Relaxed structures: Hf3TiNb2N6

Films of Hf3TiNb2N6 with (100) faces were cut to different thicknesses. Each has the bulk's composition, and bare surfaces. Indices refer to the conventional cell of the ordered crystal (C2/m). The in-plane lattice was held at the bulk's, and all atoms relaxed.

The (100) surface of Hf3TiNb2N6 (C2/m), 6.7 Å film, relaxed in PBE (Quantum ESPRESSO):
12
Lattice="3.1601 0 0 0 6.3087 0 0 0 17.5046" pbc="T T F"
N 0 4.801 6.415
N 0 1.632 6.462
Hf 1.58 3.203 6.596
Nb 1.58 0.074 6.757
N 1.58 3.191 8.658
N 1.58 0.142 8.846
Ti 0 1.667 8.752
Hf 0 4.821 8.752
Nb 1.58 3.26 10.747
Hf 1.58 0.131 10.908
N 0 1.702 11.043
N 0 4.841 11.089

The (100) surface of Hf3TiNb2N6 (C2/m), 13.4 Å film, relaxed in PBE (Quantum ESPRESSO):
24
Lattice="3.1601 0 0 0 6.3087 0 0 0 24.1865" pbc="T T F"
N 0 1.63 6.368
N 0 4.753 6.459
Hf 1.58 3.161 6.558
Nb 1.58 0.085 6.679
Ti 0 1.534 8.618
N 1.58 3.147 8.683
N 1.58 0.045 8.792
Hf 0 4.77 8.755
N 0 1.658 10.855
Hf 1.58 0.159 10.955
N 0 4.84 11.003
Nb 1.58 3.168 11.073
Nb 0 1.833 13.113
N 1.58 0.16 13.184
Hf 0 4.841 13.232
N 1.58 3.343 13.331
Hf 1.58 0.23 15.431
N 0 4.955 15.395
N 0 1.853 15.504
Ti 1.58 3.467 15.568
Nb 0 4.915 17.508
Hf 0 1.84 17.628
N 1.58 0.248 17.728
N 1.58 3.371 17.819

The (100) surface of Hf3TiNb2N6 (C2/m), 20.0 Å film, relaxed in PBE (Quantum ESPRESSO):
36
Lattice="3.1601 0 0 0 6.3087 0 0 0 30.8685" pbc="T T F"
N 0 1.663 6.387
N 0 4.793 6.458
Hf 1.58 3.199 6.577
Nb 1.58 0.12 6.693
Ti 0 1.586 8.648
N 1.58 3.182 8.706
N 1.58 0.092 8.793
Hf 0 4.807 8.759
N 0 1.68 10.885
Hf 1.58 0.172 10.955
N 0 4.859 10.991
Nb 1.58 3.203 11.066
N 1.58 0.131 13.194
Nb 0 1.792 13.177
Hf 0 4.838 13.201
N 1.58 3.34 13.3
Hf 1.58 0.179 15.434
N 0 1.782 15.435
Ti 1.58 3.334 15.434
N 0 4.885 15.433
N 1.58 3.327 17.569
N 1.58 0.228 17.675
Hf 0 1.83 17.667
Nb 0 4.875 17.691
Nb 1.58 3.464 19.803
Hf 1.58 0.187 19.914
N 0 1.809 19.877
N 0 4.988 19.983
N 1.58 0.267 22.076
Hf 0 1.861 22.11
N 1.58 3.486 22.163
Ti 0 5.082 22.22
Nb 1.58 0.239 24.176
Hf 1.58 3.469 24.292
N 0 1.874 24.411
N 0 5.004 24.482
